Relaxed structures: HfSnSe2Te2

Hydrostatic pressure was applied to HfSnSe2Te2. The atoms and the lattice relaxed at each pressure.

HfSnSe2Te2 (P3m1), at 1.5 GPa, relaxed in r2SCAN+D3(BJ) (VASP):
{"group": "P3m1", "cell": {"a": 3.873, "c": 25.28}, "sites": [["Hf", "1a", 0, 0, 0.2443], ["Hf", "1a", 0, 0, 0.4926], ["Se", "1b", "1/3", "2/3", 0.0722], ["Se", "1b", "1/3", "2/3", 0.3034], ["Se", "1b", "1/3", "2/3", 0.8212], ["Se", "1c", "2/3", "1/3", 0.1856], ["Sn", "1a", 0, 0, 0.0105], ["Sn", "1a", 0, 0, 0.7592], ["Te", "1b", "1/3", "2/3", 0.5628], ["Te", "1c", "2/3", "1/3", 0.4225], ["Te", "1c", "2/3", "1/3", 0.6873], ["Te", "1c", "2/3", "1/3", 0.9383]]}

HfSnSe2Te2 (P3m1), at 1.5 GPa, relaxed in rev-vdW-DF2 (VASP):
{"group": "P3m1", "cell": {"a": 3.85, "c": 25.286}, "sites": [["Hf", "1a", 0, 0, 0.2447], ["Hf", "1a", 0, 0, 0.4922], ["Se", "1b", "1/3", "2/3", 0.074], ["Se", "1b", "1/3", "2/3", 0.3051], ["Se", "1b", "1/3", "2/3", 0.8244], ["Se", "1c", "2/3", "1/3", 0.1846], ["Sn", "1a", 0, 0, 0.0109], ["Sn", "1a", 0, 0, 0.7603], ["Te", "1b", "1/3", "2/3", 0.5639], ["Te", "1c", "2/3", "1/3", 0.4208], ["Te", "1c", "2/3", "1/3", 0.6847], ["Te", "1c", "2/3", "1/3", 0.9343]]}

HfSnSe2Te2 (P3m1), at 3 GPa, relaxed in r2SCAN+D3(BJ) (VASP):
{"group": "P3m1", "cell": {"a": 3.843, "c": 24.801}, "sites": [["Hf", "1a", 0, 0, 0.2441], ["Hf", "1a", 0, 0, 0.4927], ["Se", "1b", "1/3", "2/3", 0.0735], ["Se", "1b", "1/3", "2/3", 0.3045], ["Se", "1b", "1/3", "2/3", 0.8226], ["Se", "1c", "2/3", "1/3", 0.1841], ["Sn", "1a", 0, 0, 0.0106], ["Sn", "1a", 0, 0, 0.7593], ["Te", "1b", "1/3", "2/3", 0.5644], ["Te", "1c", "2/3", "1/3", 0.4211], ["Te", "1c", "2/3", "1/3", 0.6861], ["Te", "1c", "2/3", "1/3", 0.937]]}

HfSnSe2Te2 (P3m1), at 3 GPa, relaxed in rev-vdW-DF2 (VASP):
{"group": "P3m1", "cell": {"a": 3.813, "c": 24.864}, "sites": [["Hf", "1a", 0, 0, 0.2445], ["Hf", "1a", 0, 0, 0.4922], ["Se", "1b", "1/3", "2/3", 0.0755], ["Se", "1b", "1/3", "2/3", 0.3064], ["Se", "1b", "1/3", "2/3", 0.8265], ["Se", "1c", "2/3", "1/3", 0.183], ["Sn", "1a", 0, 0, 0.0112], ["Sn", "1a", 0, 0, 0.7606], ["Te", "1b", "1/3", "2/3", 0.5654], ["Te", "1c", "2/3", "1/3", 0.4193], ["Te", "1c", "2/3", "1/3", 0.6831], ["Te", "1c", "2/3", "1/3", 0.9323]]}

HfSnSe2Te2 (P3m1), at 6 GPa, relaxed in r2SCAN+D3(BJ) (VASP):
{"group": "P3m1", "cell": {"a": 3.787, "c": 24.191}, "sites": [["Hf", "1a", 0, 0, 0.2439], ["Hf", "1a", 0, 0, 0.4928], ["Se", "1b", "1/3", "2/3", 0.0751], ["Se", "1b", "1/3", "2/3", 0.3063], ["Se", "1b", "1/3", "2/3", 0.8249], ["Se", "1c", "2/3", "1/3", 0.1818], ["Sn", "1a", 0, 0, 0.0107], ["Sn", "1a", 0, 0, 0.7597], ["Te", "1b", "1/3", "2/3", 0.5668], ["Te", "1c", "2/3", "1/3", 0.4191], ["Te", "1c", "2/3", "1/3", 0.6842], ["Te", "1c", "2/3", "1/3", 0.9347]]}

HfSnSe2Te2 (P3m1), at 6 GPa, relaxed in rev-vdW-DF2 (VASP):
{"group": "P3m1", "cell": {"a": 3.744, "c": 24.378}, "sites": [["Hf", "1a", 0, 0, 0.2445], ["Hf", "1a", 0, 0, 0.4917], ["Se", "1b", "1/3", "2/3", 0.0779], ["Se", "1b", "1/3", "2/3", 0.3084], ["Se", "1b", "1/3", "2/3", 0.8294], ["Se", "1c", "2/3", "1/3", 0.1811], ["Sn", "1a", 0, 0, 0.012], ["Sn", "1a", 0, 0, 0.761], ["Te", "1b", "1/3", "2/3", 0.5669], ["Te", "1c", "2/3", "1/3", 0.417], ["Te", "1c", "2/3", "1/3", 0.6802], ["Te", "1c", "2/3", "1/3", 0.9298]]}
